Computed properties of PbHg2Zn2S5 (Imm2)

PbHg2Zn2S5 was derived from CdHg2Zn2S5 (Imm2; itself made from ZnS by substitution) by replacing Cd by Pb.

Method
r2SCAN: meta-GGA DFT (VASP), gave the structure
PBE: plane-wave DFT (VASP), relaxed for itself
MACE-MPA-0: machine-learned potential, relaxed for itself

Computing times, on virtual CPUs of a shared server
Method | k-points | One run
r2SCAN (VASP) | 6×6×6 | 4.4 min on 6 CPUs
PBE (VASP) | 6×6×6 | 2.9 min on 2 CPUs
revTPSS (VASP) | 6×6×6 | 2.8 min on 16 CPUs
MACE-MPA-0 | n/a | under 1 s on 1 CPU
One run is the wall time to compute the 10-atom cell from scratch, at fixed geometry with those k-points, plus any analysis of its bands, orbitals and charges, which differs between methods.

Spin-orbit coupling is left out of the properties listed below, though the crystal holds Hg and Pb. The formation energy's elemental references include the S8 molecule. In PBE, the conduction edge lies off the points of symmetry and was only roughly located, which at times puts the electron mass 10% or more off.

Structure
data_PbHg2Zn2S5
_symmetry_space_group_name_H-M 'Imm2'
_symmetry_Int_Tables_number 44
_cell_length_a 4.031
_cell_length_b 22.245
_cell_length_c 5.441
_cell_angle_alpha 90
_cell_angle_beta 90
_cell_angle_gamma 90
loop_
_atom_site_label
_atom_site_fract_x
_atom_site_fract_y
_atom_site_fract_z
S1 0 0.2916 0.2831
S2 0 0.12 0.2238
S3 0 0.5 0.1732
Zn1 0 0.2099 0.0144
Pb1 0 0 0.0196
Hg1 0 0.3848 0.0073

Stability
At 0 K, MACE-MPA-0 finds no imaginary vibration in a supercell of 80 atoms.

Properties
Property | Method and value
Band gap (eV) | r2SCAN gives 1.27, PBE gives 1.10
Formation energy (eV/atom) | r2SCAN gives −0.534, PBE gives −0.415, MACE-MPA-0 gives −0.424
Volume per atom (Å³) | r2SCAN gives 24.39, PBE gives 25.32, MACE-MPA-0 gives 25.07
Bulk modulus (GPa) | MACE-MPA-0 gives 44
Harmonic-mean electron mass (m_e) | r2SCAN gives 0.475, PBE gives 0.491

In r2SCAN the gap is indirect; the valence edge is mainly S p; the conduction edge is mainly Hg s and S p.